Crystal record: LiTiAg2 (Fm-3m)

LiTiAg2 was modelled from LiHfPt2 (Fm-3m) by replacing Hf by Ti, then replacing Pt by Ag.

Method
VASP relaxed the cell in PBEsol, with PBE PAW potentials (Li_sv, Ti_sv, Ag), a 520 eV cutoff, Gaussian smearing of 0.1 eV. That geometry also served for SCAN (VASP). A copy was also relaxed with the machine-learned potential PET-OMAD-S.

Computing times, on virtual CPUs of a shared server
Method | k-points | One run
PBEsol (VASP) | 11×11×11 | 48 s on 1 CPU
SCAN (VASP) | 11×11×11 | 2.1 min on 1 CPU
PET-OMAD-S | n/a | under 1 s on 1 CPU
One run is the wall time to compute the 4-atom cell from scratch, at fixed geometry with those k-points, plus any analysis of its bands, orbitals and charges, which differs between methods.

The density of states is a broadened average over interpolated bands, and can be 20% or more from the value at the Fermi level itself. The Fermi velocity is from interpolated bands, which at times puts it 10 to 20% too low.

Structure
data_LiTiAg2
_symmetry_space_group_name_H-M 'Fm-3m'
_symmetry_Int_Tables_number 225
_cell_length_a 6.326
_cell_length_b 6.326
_cell_length_c 6.326
_cell_angle_alpha 90
_cell_angle_beta 90
_cell_angle_gamma 90
loop_
_atom_site_label
_atom_site_fract_x
_atom_site_fract_y
_atom_site_fract_z
Li1 0 0 0
Ti1 0 0 0.5
Ag1 0.25 0.25 0.25

Properties
Property | PBEsol | PET-OMAD-S | SCAN
Formation energy (eV/atom) | 0.031 | 0.024 | n/a
Volume per atom (Å³) | 15.82 | 15.82 | n/a
Bulk modulus (GPa) | n/a | 87 | n/a
Density of states at E_F (states/eV per atom) | 0.99 | n/a | 0.89
Highest phonon at Γ (cm⁻¹) | 373 | 369 | n/a
Mean Fermi velocity (10⁵ m/s) | 3.0 | n/a | 3.4

It has no band gap in PBEsol, and the states at the Fermi level are mainly Ti d.

Stability
At 0 K, PBEsol finds no imaginary vibration at the zone centre. In PBEsol it is unstable against its elements.